Crystal record: Eu3Ni4In4 (I-43m)

The starting structure is that of Eu3Ni4Ga4 (I-43m), with Ga replaced by In.

How was it computed?
VASP relaxed the cell in PBEsol, with PBE PAW potentials (Ni, In_d, Eu), a 500 eV cutoff, Gaussian smearing of 0.1 eV. A copy was also relaxed with the machine-learned potential PET-OMat-S.

Computing times, on virtual CPUs of a shared server
Method | k-points | One run
PBEsol (VASP) | 6×6×6 | 3.6 min on 16 CPUs
PET-OMat-S | n/a | under 1 s on 1 CPU
One run is the wall time to compute the 11-atom cell from scratch, at fixed geometry with those k-points, plus any analysis of its bands, orbitals and charges, which differs between methods.

The density of states is a broadened average over interpolated bands, and can be 20% or more from the value at the Fermi level itself. The orbitals' densities at the program's own Fermi level add up to more than the PBEsol density of states. Two such values in three are over 10% too low, and some by half. PBEsol: Without U the 4f levels lie too near the Fermi level. The spins were started parallel, and another order may lie lower.

Where are the atoms?
Cubic, I-43m (No. 217), with a = 7.730 Å
Ni 8c (0.112, 0.112, 0.888)
In 8c (0.204, 0.204, 0.204)
Eu 6b (0, 0, 1/2)

What is known of its stability?
At 0 K, PET-OMat-S finds no imaginary vibration at the zone centre.

What does the calculation predict?
Property | Method and value
Formation energy (eV/atom) | PBEsol gives −0.363, PET-OMat-S gives −0.339
Bulk modulus (GPa) | PET-OMat-S gives 64
Density of states within 0.4 eV of E_F (states/eV per atom) | PBEsol gives 1.56